Relaxed structures: BiSbSe2Te

Biaxial strain was applied to a sheet of BiSbSe2Te in its plane. Positive strain is tensile. Only the atoms relaxed in the strained cells.

A sheet of BiSbSe2Te, +1% biaxial strain in its plane, relaxed in PBE (GPAW):
5
Lattice="4.246 0 0 -2.123 3.6771 0 0 0 20.205" pbc="T T F"
Se 2.123 1.226 6.52
Sb 0 0 7.965
Te 0 2.451 9.994
Bi 2.123 1.226 12.153
Se 0 0 13.687

A sheet of BiSbSe2Te, +2% biaxial strain in its plane, relaxed in PBE (GPAW):
5
Lattice="4.288 0 0 -2.144 3.7135 0 0 0 20.205" pbc="T T F"
Se 2.144 1.238 6.556
Sb 0 0 7.98
Te 0 2.476 9.995
Bi 2.144 1.238 12.137
Se 0 0 13.65

A sheet of BiSbSe2Te, +3% biaxial strain in its plane, relaxed in PBE (GPAW):
5
Lattice="4.3301 0 0 -2.165 3.7499 0 0 0 20.205" pbc="T T F"
Se 2.165 1.25 6.593
Sb 0 0 7.994
Te 0 2.5 9.996
Bi 2.165 1.25 12.123
Se 0 0 13.612
